Relaxed structures: Cs2AlH5

In Cs2AlH5, every Cs atom was replaced by K, Rb or Tl. Each began in the structure of Cs2AlH5, and the atoms and the lattice relaxed within its symmetry.

Cs2AlH5 (P4/mmm), relaxed in PBEsol (VASP):
{"group": "P4/mmm", "cell": {"a": 6.285, "c": 3.836}, "sites": [["Al", "1a", 0, 0, 0], ["Cs", "2e", 0, 0.5, 0.5], ["H", "1b", 0, 0, 0.5], ["H", "4j", 0.1956, 0.1956, 0]]}

Cs2AlH5 (P4/mmm), relaxed in LDA (GPAW):
{"group": "P4/mmm", "cell": {"a": 6.185, "c": 3.783}, "sites": [["Al", "1a", 0, 0, 0], ["Cs", "2e", 0, 0.5, 0.5], ["H", "1b", 0, 0, 0.5], ["H", "4j", 0.1977, 0.1977, 0]]}

Cs2AlH5 (P4/mmm), relaxed in HSE12 (VASP):
{"group": "P4/mmm", "cell": {"a": 6.381, "c": 3.874}, "sites": [["Al", "1a", 0, 0, 0], ["Cs", "2e", 0, 0.5, 0.5], ["H", "1b", 0, 0, 0.5], ["H", "4j", 0.1914, 0.1914, 0]]}

K2AlH5 (P4/mmm), relaxed in PBEsol (VASP):
{"group": "P4/mmm", "cell": {"a": 5.77, "c": 3.614}, "sites": [["Al", "1a", 0, 0, 0], ["H", "1b", 0, 0, 0.5], ["H", "4j", 0.2135, 0.2135, 0], ["K", "2e", 0, 0.5, 0.5]]}

K2AlH5 (P4/mmm), relaxed in SCAN (VASP):
{"group": "P4/mmm", "cell": {"a": 5.8, "c": 3.604}, "sites": [["Al", "1a", 0, 0, 0], ["H", "1b", 0, 0, 0.5], ["H", "4j", 0.2107, 0.2107, 0], ["K", "2e", 0, 0.5, 0.5]]}

K2AlH5 (P4/mmm), relaxed in HSE12 (VASP):
{"group": "P4/mmm", "cell": {"a": 5.84, "c": 3.621}, "sites": [["Al", "1a", 0, 0, 0], ["H", "1b", 0, 0, 0.5], ["H", "4j", 0.2096, 0.2096, 0], ["K", "2e", 0, 0.5, 0.5]]}

Rb2AlH5 (P4/mmm), relaxed in PBEsol (VASP):
{"group": "P4/mmm", "cell": {"a": 6.014, "c": 3.709}, "sites": [["Al", "1a", 0, 0, 0], ["H", "1b", 0, 0, 0.5], ["H", "4j", 0.2049, 0.2049, 0], ["Rb", "2e", 0, 0.5, 0.5]]}

Rb2AlH5 (P4/mmm), relaxed in LDA (GPAW):
{"group": "P4/mmm", "cell": {"a": 5.897, "c": 3.655}, "sites": [["Al", "1a", 0, 0, 0], ["H", "1b", 0, 0, 0.5], ["H", "4j", 0.2079, 0.2079, 0], ["Rb", "2e", 0, 0.5, 0.5]]}

Rb2AlH5 (P4/mmm), relaxed in SCAN (VASP):
{"group": "P4/mmm", "cell": {"a": 6.074, "c": 3.711}, "sites": [["Al", "1a", 0, 0, 0], ["H", "1b", 0, 0, 0.5], ["H", "4j", 0.2013, 0.2013, 0], ["Rb", "2e", 0, 0.5, 0.5]]}

Rb2AlH5 (P4/mmm), relaxed in HSE06 (our DFT code):
{"group": "P4/mmm", "cell": {"a": 6.109, "c": 3.735}, "sites": [["Al", "1a", 0, 0, 0], ["H", "1b", 0, 0, 0.5], ["H", "4j", 0.2008, 0.2008, 0], ["Rb", "2e", 0, 0.5, 0.5]]}

Rb2AlH5 (P4/mmm), relaxed in HSE12 (VASP):
{"group": "P4/mmm", "cell": {"a": 6.096, "c": 3.729}, "sites": [["Al", "1a", 0, 0, 0], ["H", "1b", 0, 0, 0.5], ["H", "4j", 0.2008, 0.2008, 0], ["Rb", "2e", 0, 0.5, 0.5]]}

Tl2AlH5 (P4/mmm), relaxed in PBEsol (VASP):
{"group": "P4/mmm", "cell": {"a": 5.694, "c": 3.652}, "sites": [["Al", "1a", 0, 0, 0], ["H", "1b", 0, 0, 0.5], ["H", "4j", 0.2161, 0.2161, 0], ["Tl", "2e", 0, 0.5, 0.5]]}

Tl2AlH5 (P4/mmm), relaxed in LDA (GPAW):
{"group": "P4/mmm", "cell": {"a": 5.58, "c": 3.617}, "sites": [["Al", "1a", 0, 0, 0], ["H", "1b", 0, 0, 0.5], ["H", "4j", 0.2195, 0.2195, 0], ["Tl", "2e", 0, 0.5, 0.5]]}

Tl2AlH5 (P4/mmm), relaxed in SCAN (VASP):
{"group": "P4/mmm", "cell": {"a": 5.828, "c": 3.635}, "sites": [["Al", "1a", 0, 0, 0], ["H", "1b", 0, 0, 0.5], ["H", "4j", 0.2092, 0.2092, 0], ["Tl", "2e", 0, 0.5, 0.5]]}

Tl2AlH5 (P4/mmm), relaxed in HSE06 (our DFT code):
{"group": "P4/mmm", "cell": {"a": 5.876, "c": 3.676}, "sites": [["Al", "1a", 0, 0, 0], ["H", "1b", 0, 0, 0.5], ["H", "4j", 0.2084, 0.2084, 0], ["Tl", "2e", 0, 0.5, 0.5]]}

Tl2AlH5 (P4/mmm), relaxed in HSE12 (VASP):
{"group": "P4/mmm", "cell": {"a": 5.857, "c": 3.671}, "sites": [["Al", "1a", 0, 0, 0], ["H", "1b", 0, 0, 0.5], ["H", "4j", 0.2086, 0.2086, 0], ["Tl", "2e", 0, 0.5, 0.5]]}

Rb2AlH5 (P4/mmm), held on the lattice of Cs2AlH5, relaxed in r2SCAN (our DFT code):
{"group": "P4/mmm", "cell": {"a": 6.412, "c": 3.873}, "sites": [["Al", "1a", 0, 0, 0], ["H", "1b", 0, 0, 0.5], ["H", "4j", 0.1928, 0.1928, 0], ["Rb", "2e", 0, 0.5, 0.5]]}

Rb2AlH5 (P4/mmm), held on the lattice of Cs2AlH5, relaxed in PBEsol (VASP):
{"group": "P4/mmm", "cell": {"a": 6.285, "c": 3.836}, "sites": [["Al", "1a", 0, 0, 0], ["H", "1b", 0, 0, 0.5], ["H", "4j", 0.1977, 0.1977, 0], ["Rb", "2e", 0, 0.5, 0.5]]}

Rb2AlH5 (P4/mmm), held on the lattice of Cs2AlH5, relaxed in LDA (GPAW):
{"group": "P4/mmm", "cell": {"a": 6.185, "c": 3.783}, "sites": [["Al", "1a", 0, 0, 0], ["H", "1b", 0, 0, 0.5], ["H", "4j", 0.2, 0.2, 0], ["Rb", "2e", 0, 0.5, 0.5]]}

Rb2AlH5 (P4/mmm), held on the lattice of Cs2AlH5, relaxed in SCAN (VASP):
{"group": "P4/mmm", "cell": {"a": 6.401, "c": 3.858}, "sites": [["Al", "1a", 0, 0, 0], ["H", "1b", 0, 0, 0.5], ["H", "4j", 0.1927, 0.1927, 0], ["Rb", "2e", 0, 0.5, 0.5]]}

Rb2AlH5 (P4/mmm), held on the lattice of Cs2AlH5, relaxed in HSE06 (our DFT code):
{"group": "P4/mmm", "cell": {"a": 6.395, "c": 3.879}, "sites": [["Al", "1a", 0, 0, 0], ["H", "1b", 0, 0, 0.5], ["H", "4j", 0.1933, 0.1933, 0], ["Rb", "2e", 0, 0.5, 0.5]]}

Rb2AlH5 (P4/mmm), held on the lattice of Cs2AlH5, relaxed in HSE12 (VASP):
{"group": "P4/mmm", "cell": {"a": 6.382, "c": 3.874}, "sites": [["Al", "1a", 0, 0, 0], ["H", "1b", 0, 0, 0.5], ["H", "4j", 0.1934, 0.1934, 0], ["Rb", "2e", 0, 0.5, 0.5]]}
